Trigonal Li2HfWSe6 from first principles

This crystal was modelled from Li2HfWO6 (R3; itself made from LiTaO3 by substitution) by replacing O by Se.

Structure relaxed by PBE in the program Quantum ESPRESSO. Also run on that structure: the hybrid HSE06@PBE (GPAW). Relaxed separately: the machine-learned potential PET-MAD-S 1.6.

Computing times, on virtual CPUs of a shared server
Method | k-points | One run
PBE (Quantum ESPRESSO) | 5×5×5 | 2.5 min on 6 CPUs
mBJ (VASP) | 5×5×5 | not given
HSE06@PBE (GPAW) | 3×3×3 | not given
PET-MAD-S 1.6 | n/a | under 1 s on 1 CPU
One run is the wall time to compute the 10-atom cell from scratch, at fixed geometry with those k-points, plus any analysis of its bands, orbitals and charges, which differs between methods.

A machine-learned potential finds that this structure, once disturbed, distorts and gains at least 8 meV per atom. The HSE06@PBE k-mesh misses a band edge, which was reached by a step of 0.14 eV along the PBE bands. Spin-orbit coupling is left out of the properties listed below, though the crystal holds W.

The crystal is trigonal (R3). Its primitive cell in JSON:
{"lattice_angstrom": [[-5.8118, 3.3433, 1.9303], [-5.8118, 0.0, -3.8605], [-5.8118, -3.3433, 1.9303]], "species": ["Li", "Li", "Se", "Se", "Se", "Se", "Se", "Se", "Hf", "W"], "fractional": [[0.6958, 0.6958, 0.6958], [0.2074, 0.2074, 0.2074], [0.7572, 0.4127, 0.1356], [0.9087, 0.2848, 0.6095], [0.6095, 0.9087, 0.2848], [0.2848, 0.6095, 0.9087], [0.4127, 0.1356, 0.7572], [0.1356, 0.7572, 0.4127], [0.0061, 0.0061, 0.0061], [0.5058, 0.5058, 0.5058]]}

Band gap (eV): PBE gives 0.36, HSE06@PBE gives 0.85
Formation energy (eV/atom): PBE gives −0.725
Volume per atom (Å³): PBE gives 22.50, PET-MAD-S 1.6 gives 21.86

In PBE the gap is indirect; the valence edge is mainly Se p; the conduction edge is mainly W d and Se p.

At 0 K, PET-MAD-S 1.6 finds it unstable against strain.